Relaxed structures: Ca2Cu3NiAs4

In Ca2Cu3NiAs4, one Cu atom in 12 (4-fold site) was replaced by Fe or Au. All runs used one cell of 40 atoms, in which the atoms and the lattice relaxed.

Ca2Cu3NiAs4 (P-4m2), relaxed in HSE06:
{"group": "P-4m2", "cell": {"a": 4.136, "c": 10.186}, "sites": [["As", "1c", 0.5, 0.5, 0.5], ["As", "1d", 0, 0, 0.5], ["As", "2g", 0, 0.5, 0.1278], ["Ca", "2g", 0, 0.5, 0.7633], ["Cu", "1b", 0.5, 0.5, 0], ["Cu", "2g", 0, 0.5, 0.3615], ["Ni", "1a", 0, 0, 0]]}

Ca2Cu3NiAs4 (P-4m2), relaxed in HSE03:
{"group": "P-4m2", "cell": {"a": 4.151, "c": 10.146}, "sites": [["As", "1c", 0.5, 0.5, 0.5], ["As", "1d", 0, 0, 0.5], ["As", "2g", 0, 0.5, 0.1274], ["Ca", "2g", 0, 0.5, 0.7626], ["Cu", "1b", 0.5, 0.5, 0], ["Cu", "2g", 0, 0.5, 0.3622], ["Ni", "1a", 0, 0, 0]]}

Fe substituting for Cu (4-fold site) in Ca2Cu3NiAs4 (P-4m2), 1 in 12, spin-polarized, relaxed in r2SCAN:
{"group": "I-4m2", "cell": {"a": 8.355, "c": 19.822}, "sites": [["As", "2c", 0, 0.5, 0.25], ["As", "2d", 0, 0.5, 0.75], ["As", "4e", 0, 0, 0.25], ["As", "8h", 0.2494, 0.2506, 0.75], ["As", "8i", 0, 0.2456, 0.9361], ["As", "8i", 0, 0.2501, 0.4361], ["Ca", "8i", 0, 0.2481, 0.6209], ["Ca", "8i", 0, 0.2535, 0.1231], ["Cu", "2b", 0, 0, 0.5], ["Cu", "4f", 0, 0.5, 0.0002], ["Cu", "8i", 0, 0.2492, 0.3163], ["Cu", "8i", 0, 0.2501, 0.8164], ["Fe", "2a", 0, 0, 0], ["Ni", "8g", 0.2475, 0.2475, 0]]}

Fe substituting for Cu (4-fold site) in Ca2Cu3NiAs4 (P-4m2), 1 in 12, spin-polarized, relaxed in PBEsol:
{"group": "I-4m2", "cell": {"a": 8.264, "c": 19.742}, "sites": [["As", "2c", 0, 0.5, 0.25], ["As", "2d", 0, 0.5, 0.75], ["As", "4e", 0, 0, 0.2499], ["As", "8h", 0.2495, 0.2505, 0.75], ["As", "8i", 0, 0.2434, 0.9368], ["As", "8i", 0, 0.2503, 0.4364], ["Ca", "8i", 0, 0.2479, 0.6204], ["Ca", "8i", 0, 0.2529, 0.1217], ["Cu", "2b", 0, 0, 0.5], ["Cu", "4f", 0, 0.5, 0.5008], ["Cu", "8i", 0, 0.2495, 0.3172], ["Cu", "8i", 0, 0.2501, 0.8175], ["Fe", "2a", 0, 0, 0], ["Ni", "8g", 0.2469, 0.2469, 0]]}

Au substituting for Cu (4-fold site) in Ca2Cu3NiAs4 (P-4m2), 1 in 12, relaxed in r2SCAN:
{"group": "I-4m2", "cell": {"a": 8.393, "c": 19.871}, "sites": [["As", "2c", 0, 0.5, 0.25], ["As", "2d", 0, 0.5, 0.75], ["As", "4e", 0, 0, 0.2495], ["As", "8h", 0.2492, 0.2508, 0.25], ["As", "8i", 0, 0.2496, 0.4358], ["As", "8i", 0, 0.2632, 0.9335], ["Au", "2a", 0, 0, 0], ["Ca", "8i", 0, 0.247, 0.6221], ["Ca", "8i", 0, 0.2509, 0.1224], ["Cu", "2b", 0, 0, 0.5], ["Cu", "4f", 0, 0.5, 0.0015], ["Cu", "8i", 0, 0.2499, 0.3162], ["Cu", "8i", 0, 0.2509, 0.815], ["Ni", "8g", 0.2491, 0.2491, 0.5]]}

Au substituting for Cu (4-fold site) in Ca2Cu3NiAs4 (P-4m2), 1 in 12, relaxed in PBEsol:
{"group": "I-4m2", "cell": {"a": 8.308, "c": 19.82}, "sites": [["As", "2c", 0, 0.5, 0.25], ["As", "2d", 0, 0.5, 0.75], ["As", "4e", 0, 0, 0.2496], ["As", "8h", 0.2492, 0.2508, 0.25], ["As", "8i", 0, 0.2494, 0.4361], ["As", "8i", 0, 0.2634, 0.9337], ["Au", "2a", 0, 0, 0], ["Ca", "8i", 0, 0.2469, 0.6212], ["Ca", "8i", 0, 0.2511, 0.1217], ["Cu", "2b", 0, 0, 0.5], ["Cu", "4f", 0, 0.5, 0.0018], ["Cu", "8i", 0, 0.2499, 0.3171], ["Cu", "8i", 0, 0.2508, 0.8158], ["Ni", "8g", 0.2498, 0.2498, 0.5]]}

Au substituting for Cu (4-fold site) in Ca2Cu3NiAs4 (P-4m2), 1 in 12, relaxed in HSE06:
{"group": "I-4m2", "cell": {"a": 8.321, "c": 20.369}, "sites": [["As", "2c", 0, 0.5, 0.25], ["As", "2d", 0, 0.5, 0.75], ["As", "4e", 0, 0, 0.2497], ["As", "8h", 0.2494, 0.2506, 0.25], ["As", "8i", 0, 0.2501, 0.436], ["As", "8i", 0, 0.2623, 0.9338], ["Au", "2a", 0, 0, 0], ["Ca", "8i", 0, 0.2465, 0.6193], ["Ca", "8i", 0, 0.2512, 0.12], ["Cu", "2b", 0, 0, 0.5], ["Cu", "4f", 0, 0.5, 0.0014], ["Cu", "8i", 0, 0.25, 0.3188], ["Cu", "8i", 0, 0.2507, 0.8178], ["Ni", "8g", 0.2497, 0.2497, 0]]}

Au substituting for Cu (4-fold site) in Ca2Cu3NiAs4 (P-4m2), 1 in 12, relaxed in HSE03:
{"group": "I-4m2", "cell": {"a": 8.35, "c": 20.296}, "sites": [["As", "2c", 0, 0.5, 0.25], ["As", "2d", 0, 0.5, 0.75], ["As", "4e", 0, 0, 0.2496], ["As", "8h", 0.2494, 0.2506, 0.25], ["As", "8i", 0, 0.25, 0.4361], ["As", "8i", 0, 0.2622, 0.9341], ["Au", "2a", 0, 0, 0], ["Ca", "8i", 0, 0.2467, 0.6196], ["Ca", "8i", 0, 0.2512, 0.1203], ["Cu", "2b", 0, 0, 0.5], ["Cu", "4f", 0, 0.5, 0.0016], ["Cu", "8i", 0, 0.2499, 0.3185], ["Cu", "8i", 0, 0.2507, 0.8175], ["Ni", "8g", 0.2497, 0.2497, 0.5]]}
